Relaxed structures: TiPtSi

In TiPtSi, one Pt atom in 8 was replaced by Co, Cu or Au. All runs used one cell of 24 atoms, in which the atoms and the lattice relaxed.

Co substituting for Pt in TiPtSi (F-43m), 1 in 8, spin-polarized, relaxed in PBE (Quantum ESPRESSO):
{"group": "F-43m", "cell": {"a": 11.715}, "sites": [["Co", "4d", 0.25, 0.25, 0.75], ["Pt", "4c", 0.25, 0.25, 0.25], ["Pt", "24f", 0, 0, 0.2504], ["Si", "16e", 0.124, 0.124, 0.124], ["Si", "16e", 0.1294, 0.1294, 0.6294], ["Ti", "16e", 0.1248, 0.1248, 0.3752], ["Ti", "16e", 0.131, 0.131, 0.869]]}

Cu substituting for Pt in TiPtSi (F-43m), 1 in 8, spin-polarized, relaxed in PBE (Quantum ESPRESSO):
{"group": "F-43m", "cell": {"a": 11.746}, "sites": [["Cu", "4d", 0.25, 0.25, 0.75], ["Pt", "4c", 0.25, 0.25, 0.25], ["Pt", "24f", 0, 0, 0.2496], ["Si", "16e", 0.1249, 0.1249, 0.1249], ["Si", "16e", 0.1265, 0.1265, 0.6265], ["Ti", "16e", 0.1253, 0.1253, 0.3747], ["Ti", "16e", 0.1277, 0.1277, 0.8723]]}
